Relaxed structures: CoCuAl

Biaxial strain was applied to CoCuAl in the (111) plane. Positive strain is tensile. The atoms and the rest of the lattice relaxed, so that the only stress is the imposed one.

CoCuAl (F-43m), spin-polarized, relaxed in PBEsol (GPAW) (doubtful):
{"group": "F-43m", "cell": {"a": 5.475}, "sites": [["Al", "4c", 0.25, 0.25, 0.25], ["Co", "4d", 0.25, 0.25, 0.75], ["Cu", "4b", 0, 0, 0.5]]}

CoCuAl (F-43m), +0.5% biaxial strain in the (111) plane, spin-polarized, relaxed in PBE (VASP):
{"group": "R3m", "cell": {"a": 3.942, "c": 9.52}, "sites": [["Al", "3a", 0, 0, 0.7521], ["Co", "3a", 0, 0, 0.2481], ["Cu", "3a", 0, 0, 0.4998]]}

CoCuAl (F-43m), +1% biaxial strain in the (111) plane, spin-polarized, relaxed in PBE (VASP):
{"group": "R3m", "cell": {"a": 3.962, "c": 9.438}, "sites": [["Al", "3a", 0, 0, 0.2459], ["Co", "3a", 0, 0, 0.7538], ["Cu", "3a", 0, 0, 0.5004]]}

CoCuAl (F-43m), +1.5% biaxial strain in the (111) plane, spin-polarized, relaxed in PBE (VASP):
{"group": "R3m", "cell": {"a": 3.981, "c": 9.36}, "sites": [["Al", "3a", 0, 0, 0.2438], ["Co", "3a", 0, 0, 0.7556], ["Cu", "3a", 0, 0, 0.5006]]}

CoCuAl (F-43m), +1.5% biaxial strain in the (111) plane, other dimensions held, spin-polarized, relaxed in PBE (VASP):
{"group": "R3m", "cell": {"a": 3.981, "c": 9.608}, "sites": [["Al", "3a", 0, 0, 0.2477], ["Co", "3a", 0, 0, 0.7521], ["Cu", "3a", 0, 0, 0.5002]]}
